Crystal record: Cs3SbF6 (R3)

This crystal was modelled from Rb3SbF6 (R3) by replacing Rb by Cs.

How was it computed?
We optimised the atoms and lattice with plane-wave r2SCAN in our DFT code, keeping the symmetry. We then ran the hybrid HSE06 (VASP) on the result. For comparison we relaxed it with PBEsol (our DFT code).

Computing times, on virtual CPUs of a shared AMD EPYC server
Method | k-points | One run
r2SCAN (our DFT code) | 5×5×5 | 60 s on 1 CPU
PBEsol (our DFT code) | 5×5×5 | 48 s on 1 CPU
MGGAC (VASP) | 5×5×5 | not given
DD-r2SCANH (VASP) | 3×3×3 | not given
HSE06 (VASP) | 3×3×3 | not given
HSE06+BSE (VASP) | 5×5×5 | not given
One run is the wall time to compute the 10-atom cell from scratch, at fixed geometry with those k-points, plus any analysis of its bands, orbitals and charges, which differs between methods. One run of DD-r2SCANH (VASP) leaves out the run for its permittivity. The time of a method with +BSE in its name includes its semilocal bands and screening, but not the run whose gap it borrows.

Spin-orbit coupling is left out of the properties listed below, though the crystal holds Sb.

Where are the atoms?
{"space_group": "R3 (No. 146, hexagonal axes)", "abc_angstrom": [7.109, 7.109, 16.116], "angles": [90, 90, 120], "sites": [["F", "9b", 0.0106, 0.4058, 0.0394], ["F", "9b", 0.4286, 0.2834, 0.1649], ["Cs", "3a", 0, 0, 0.0005], ["Cs", "3a", 0, 0, 0.2495], ["Cs", "3a", 0, 0, 0.499], ["Sb", "3a", 0, 0, 0.7487]]}

What does the calculation predict?
Property | Method and value
Band gap (eV) | r2SCAN gives 5.04, HSE06 gives 5.87, PBEsol gives 4.44
Formation energy (eV/atom) | r2SCAN gives −2.795, PBEsol gives −2.621
Volume per atom (Å³) | r2SCAN gives 23.51, PBEsol gives 23.38
Mean static permittivity | r2SCAN gives 9.6, PBEsol gives 9.7
Bulk modulus (GPa) | PBEsol gives 20
Harmonic-mean electron mass (m_e) | PBEsol gives 1.424

In r2SCAN the gap is indirect; the valence edge is mainly F p and Sb s. The hybrid DD-r2SCANH in the program VASP disagrees on the band gap, giving 8.20 eV. Excitons were added by the Bethe-Salpeter equation (HSE06+BSE, in VASP), on PBEsol bands moved rigidly to the gap of HSE06. In tests, such excitons' binding energies lay up to 35% above those of published calculations. The ions are held still. In a polar crystal their screening weakens the real binding, at times severalfold if it is well under 1 eV. The equation's k-mesh and limited bands can put its refractive index 5% off, or 10% near the absorption edge. HSE06's gap is often 1 to 3 eV too narrow in a wide-gap crystal, and about 1 eV in a thin film, which puts the excitons too low by as much, and an index up to 15% too high. In HSE06+BSE, the lowest direct exciton's binding energy is 1.70 eV, the lowest bright exciton's energy is 4.26 eV and the mean refractive index at 589 nm is 1.67. The binding energy counts from the smallest direct gap, and that exciton is bright.

What is known of its stability?
At 0 K, r2SCAN finds no imaginary vibration at the zone centre, though the machine-learned potential PET-MAD-S 1.6 finds a vibration that is very soft or unstable.